Hf4TeSe3 (P1)

This crystal was derived from HfSe (I41md) by replacing 25% of the Se by Te in an ordered pattern, then rearranging the Te and Se atoms into a pattern of space group P1.

The geometry is from r2SCAN (VASP, 450 eV cutoff). Values from PBEsol (VASP) and the machine-learned potential PET-MAD-S 1.6 follow a separate relaxation.

Computing times, on virtual CPUs of a shared Intel Xeon server
Method | k-points | One run
r2SCAN (VASP) | 4×4×4 | not given
r2SCAN (GPAW) | 4×4×4 | 48 min on 8 CPUs
PBEsol (VASP) | 4×4×4 | not given
MS-B86bl (VASP) | 4×4×4 | not given
HSE06 (VASP) | 2×2×2 | not given
HSE12 (VASP) | 2×2×2 | not given
PET-MAD-S 1.6 | n/a | under 1 s on 1 CPU
One run is the wall time to compute the 16-atom cell from scratch, at fixed geometry with those k-points, plus any analysis of its bands, orbitals and charges, which differs between methods.

Formation energy (eV/atom): r2SCAN gives −1.132, PBEsol gives −1.096, PET-MAD-S 1.6 gives −1.098
Volume per atom (Å³): r2SCAN gives 20.31, PBEsol gives 19.80, PET-MAD-S 1.6 gives 20.40
Bulk modulus (GPa): PET-MAD-S 1.6 gives 119

It has no band gap in r2SCAN.

At 0 K, PET-MAD-S 1.6 finds no imaginary vibration in a supercell of 32 atoms. In r2SCAN another ordering, of space group Cc, lies 4 meV/atom lower.

The crystal is triclinic (P1). Its primitive cell in POSCAR format:
Hf4TeSe3
1.0
-0.0057 2.5503 6.2382
-5.0876 -5.1201 -0.0001
5.1184 -5.0884 0.0031
Te Se Hf
2 6 8
Direct
0.8311 0.7087 0.7117
0.3366 0.3342 0.5851
0.8309 0.208 0.2072
0.8364 0.2079 0.7095
0.8323 0.7081 0.2048
0.3261 0.8353 0.0828
0.3284 0.8326 0.5811
0.3405 0.3322 0.085
0.9933 0.4985 0.4899
0.0033 0.0091 0.0085
0.005 0.4932 0.0082
0.994 0.9982 0.4896
0.504 0.1166 0.3725
0.4921 0.6326 0.8851
0.5044 0.1159 0.8798
0.4954 0.6324 0.3626